Relaxed structures: HfTiMn4

In HfTiMn4, one Ti atom in 4 was replaced by V, Zr or Mo. All runs used one cell of 24 atoms, in which the atoms and the lattice relaxed.

HfTiMn4 (F-43m), spin-polarized, relaxed in N12 (VASP):
{"group": "F-43m", "cell": {"a": 6.78}, "sites": [["Hf", "4a", 0, 0, 0], ["Mn", "16e", 0.1246, 0.1246, 0.3754], ["Ti", "4d", 0.25, 0.25, 0.75]]}

V substituting for Ti in HfTiMn4 (F-43m), 1 in 4, spin-polarized, relaxed in r2SCAN (VASP) (doubtful):
{"group": "P-43m", "cell": {"a": 6.911}, "sites": [["Hf", "4e", 0.251, 0.251, 0.749], ["Mn", "4e", 0.1242, 0.1242, 0.1242], ["Mn", "12i", 0.1238, 0.3742, 0.3742], ["Ti", "3d", 0, 0, 0.5], ["V", "1b", 0.5, 0.5, 0.5]]}

V substituting for Ti in HfTiMn4 (F-43m), 1 in 4, spin-polarized, relaxed in PBEsol (VASP):
{"group": "P-43m", "cell": {"a": 6.749}, "sites": [["Hf", "4e", 0.2512, 0.2512, 0.7488], ["Mn", "4e", 0.1257, 0.1257, 0.1257], ["Mn", "12i", 0.1265, 0.3753, 0.3753], ["Ti", "3d", 0, 0, 0.5], ["V", "1b", 0.5, 0.5, 0.5]]}

V substituting for Ti in HfTiMn4 (F-43m), 1 in 4, spin-polarized, relaxed in N12 (VASP):
{"group": "P-43m", "cell": {"a": 6.762}, "sites": [["Hf", "4e", 0.2518, 0.2518, 0.7482], ["Mn", "4e", 0.1257, 0.1257, 0.1257], ["Mn", "12i", 0.1262, 0.375, 0.375], ["Ti", "3d", 0, 0, 0.5], ["V", "1b", 0.5, 0.5, 0.5]]}

Zr substituting for Ti in HfTiMn4 (F-43m), 1 in 4, spin-polarized, relaxed in r2SCAN (VASP) (doubtful):
{"group": "P-43m", "cell": {"a": 6.938}, "sites": [["Hf", "4e", 0.2475, 0.2475, 0.7524], ["Mn", "4e", 0.1247, 0.1247, 0.1247], ["Mn", "12i", 0.1218, 0.3734, 0.3734], ["Ti", "3d", 0, 0, 0.5], ["Zr", "1b", 0.5, 0.5, 0.5]]}

Zr substituting for Ti in HfTiMn4 (F-43m), 1 in 4, spin-polarized, relaxed in PBEsol (VASP):
{"group": "P-43m", "cell": {"a": 6.8}, "sites": [["Hf", "4e", 0.2474, 0.2474, 0.7526], ["Mn", "4e", 0.1251, 0.1251, 0.1251], ["Mn", "12i", 0.1217, 0.373, 0.373], ["Ti", "3d", 0, 0, 0.5], ["Zr", "1b", 0.5, 0.5, 0.5]]}

Zr substituting for Ti in HfTiMn4 (F-43m), 1 in 4, spin-polarized, relaxed in N12 (VASP):
{"group": "P-43m", "cell": {"a": 6.816}, "sites": [["Hf", "4e", 0.2474, 0.2474, 0.7526], ["Mn", "4e", 0.1252, 0.1252, 0.1252], ["Mn", "12i", 0.1218, 0.3729, 0.3729], ["Ti", "3d", 0, 0, 0.5], ["Zr", "1b", 0.5, 0.5, 0.5]]}

Mo substituting for Ti in HfTiMn4 (F-43m), 1 in 4, spin-polarized, relaxed in r2SCAN (VASP) (doubtful):
{"group": "P-43m", "cell": {"a": 6.908}, "sites": [["Hf", "4e", 0.2496, 0.2496, 0.7504], ["Mn", "4e", 0.1252, 0.1252, 0.1252], ["Mn", "12i", 0.1263, 0.376, 0.376], ["Mo", "1b", 0.5, 0.5, 0.5], ["Ti", "3d", 0, 0, 0.5]]}

Mo substituting for Ti in HfTiMn4 (F-43m), 1 in 4, spin-polarized, relaxed in PBEsol (VASP):
{"group": "P-43m", "cell": {"a": 6.759}, "sites": [["Hf", "4e", 0.2501, 0.2501, 0.7499], ["Mn", "4e", 0.1257, 0.1257, 0.1257], ["Mn", "12i", 0.1251, 0.3748, 0.3748], ["Mo", "1b", 0.5, 0.5, 0.5], ["Ti", "3d", 0, 0, 0.5]]}

Mo substituting for Ti in HfTiMn4 (F-43m), 1 in 4, spin-polarized, relaxed in N12 (VASP):
{"group": "P-43m", "cell": {"a": 6.771}, "sites": [["Hf", "4e", 0.2515, 0.2515, 0.7485], ["Mn", "4e", 0.1258, 0.1258, 0.1258], ["Mn", "12i", 0.1246, 0.3745, 0.3745], ["Mo", "1b", 0.5, 0.5, 0.5], ["Ti", "3d", 0, 0, 0.5]]}
